Crystal record: RuNi3Si8 (Cmmm)

RuNi3Si8 was modelled from CoNi3Si8 (Cmmm; itself made from NiSi2 by substitution) by replacing Co by Ru.

Method
The DFT code relaxed the cell in PBEsol, with the DFT code's soft PAW datasets, plane waves to 420 eV, Gaussian smearing of 0.1 eV. A copy was also relaxed with the machine-learned potential PET-OMat-S and r2SCAN.

Computing times, on virtual CPUs of a shared Intel Xeon (Granite Rapids) server
Method | k-points | One run
PBEsol | 5×5×9 | 77 s on 1 CPU
r2SCAN | 5×5×9 | 67 s on 1 CPU
PET-OMat-S | n/a | under 1 s on 1 CPU
One run is the wall time to compute the 12-atom cell from scratch, at fixed geometry with those k-points, plus any analysis of its bands, orbitals and charges, which differs between methods.

The density of states is a broadened average over interpolated bands, and can be 20% or more from the value at the Fermi level itself. The properties listed below are for a state with no moment on Ni.

Structure
The crystal is orthorhombic (Cmmm). Its primitive cell in JSON:
{"lattice_angstrom": [[3.8696, -5.4365, 0.0], [3.8696, 5.4365, 0.0], [0.0, 0.0, 3.8364]], "species": ["Si", "Si", "Si", "Si", "Si", "Si", "Si", "Si", "Ru", "Ni", "Ni", "Ni"], "fractional": [[0.1309, 0.8691, 0.0], [0.3736, 0.6264, 0.0], [0.6264, 0.3736, 0.0], [0.8691, 0.1309, 0.0], [0.1258, 0.3799, 0.5], [0.3799, 0.1258, 0.5], [0.6201, 0.8742, 0.5], [0.8742, 0.6201, 0.5], [0.0, 0.0, 0.5], [0.0, 0.5, 0.0], [0.5, 0.0, 0.0], [0.5, 0.5, 0.5]]}

Properties
Property | PBEsol | PET-OMat-S | r2SCAN
Formation energy (eV/atom) | −0.453 | −0.354 | −0.366
Volume per atom (Å³) | 13.45 | 13.80 | 13.44
Bulk modulus (GPa) | n/a | 158 | n/a
Density of states within 0.4 eV of E_F (states/eV per atom) | 0.23 | n/a | 0.21

It has no band gap in PBEsol. The tight-binding model GFN1-xTB disagrees on the volume per atom, giving 15.20 Å³.

Stability
At 0 K, PET-OMat-S finds no imaginary vibration in a supercell of 24 atoms.